Relaxed structures: AgAsO2

A uniaxial stress strained AgAsO2 along [001]. Positive strain is tensile. Indices refer to the conventional cell of the ordered crystal (C2). The atoms and the rest of the lattice relaxed, so that the only stress is the imposed one.

AgAsO2 (C2), relaxed in PW91 (SIESTA):
{"group": "C2", "cell": {"a": 9.505, "b": 4.561, "c": 6.918, "beta": 111.12}, "sites": [["Ag", "4c", 0.1226, 0.4808, 0.8264], ["As", "4c", 0.1647, 0.4318, 0.3308], ["O", "4c", 0.2089, 0.0311, 0.3958], ["O", "4c", 0.2214, 0.9796, 0.8189]]}

AgAsO2 (C2), +0.5% uniaxial strain along [001], relaxed in PBEsol (VASP):
{"group": "C2", "cell": {"a": 9.259, "b": 4.448, "c": 6.729, "beta": 110.3}, "sites": [["Ag", "4c", 0.1155, 0.482, 0.8302], ["As", "4c", 0.1632, 0.4281, 0.3306], ["O", "4c", 0.2112, 0.0329, 0.3996], ["O", "4c", 0.2231, 0.9803, 0.8237]]}

AgAsO2 (C2), +0.5% uniaxial strain along [001], relaxed in PW91 (SIESTA):
{"group": "C2", "cell": {"a": 9.511, "b": 4.554, "c": 6.953, "beta": 111.38}, "sites": [["Ag", "4c", 0.1235, 0.4808, 0.8268], ["As", "4c", 0.1645, 0.4321, 0.3309], ["O", "4c", 0.2089, 0.0311, 0.3962], ["O", "4c", 0.2219, 0.9794, 0.818]]}

AgAsO2 (C2), +1% uniaxial strain along [001], relaxed in PBEsol (VASP):
{"group": "C2", "cell": {"a": 9.264, "b": 4.44, "c": 6.763, "beta": 110.53}, "sites": [["Ag", "4c", 0.1162, 0.4821, 0.8305], ["As", "4c", 0.1629, 0.4285, 0.3307], ["O", "4c", 0.211, 0.0327, 0.4001], ["O", "4c", 0.2237, 0.9801, 0.8231]]}

AgAsO2 (C2), +1% uniaxial strain along [001], relaxed in PW91 (SIESTA):
{"group": "C2", "cell": {"a": 9.518, "b": 4.547, "c": 6.988, "beta": 111.67}, "sites": [["Ag", "4c", 0.1244, 0.4807, 0.8265], ["As", "4c", 0.1642, 0.4324, 0.3308], ["O", "4c", 0.2087, 0.0311, 0.3966], ["O", "4c", 0.2225, 0.9792, 0.8173]]}

AgAsO2 (C2), +1.5% uniaxial strain along [001], relaxed in PBEsol (VASP):
{"group": "C2", "cell": {"a": 9.271, "b": 4.431, "c": 6.796, "beta": 110.76}, "sites": [["Ag", "4c", 0.1168, 0.4824, 0.8308], ["As", "4c", 0.1627, 0.4289, 0.3307], ["O", "4c", 0.2107, 0.0324, 0.4006], ["O", "4c", 0.2242, 0.9797, 0.8224]]}

AgAsO2 (C2), +1.5% uniaxial strain along [001], relaxed in PW91 (SIESTA):
{"group": "C2", "cell": {"a": 9.519, "b": 4.541, "c": 7.023, "beta": 111.82}, "sites": [["Ag", "4c", 0.1253, 0.4804, 0.8269], ["As", "4c", 0.1639, 0.4328, 0.331], ["O", "4c", 0.2086, 0.0311, 0.3971], ["O", "4c", 0.223, 0.979, 0.8168]]}

AgAsO2 (C2), +1.5% uniaxial strain along [001], other dimensions held, relaxed in PBEsol (VASP):
{"group": "C2", "cell": {"a": 9.271, "b": 4.456, "c": 6.796, "beta": 110.35}, "sites": [["Ag", "4c", 0.1165, 0.4814, 0.8315], ["As", "4c", 0.163, 0.4281, 0.3313], ["O", "4c", 0.2116, 0.0345, 0.4015], ["O", "4c", 0.2247, 0.9794, 0.8234]]}

AgAsO2 (C2), +1.5% uniaxial strain along [001], other dimensions held, relaxed in PW91 (SIESTA):
{"group": "C2", "cell": {"a": 9.525, "b": 4.561, "c": 7.022, "beta": 111.41}, "sites": [["Ag", "4c", 0.1251, 0.4799, 0.8273], ["As", "4c", 0.164, 0.4322, 0.3317], ["O", "4c", 0.2092, 0.0325, 0.3978], ["O", "4c", 0.2238, 0.9787, 0.8178]]}
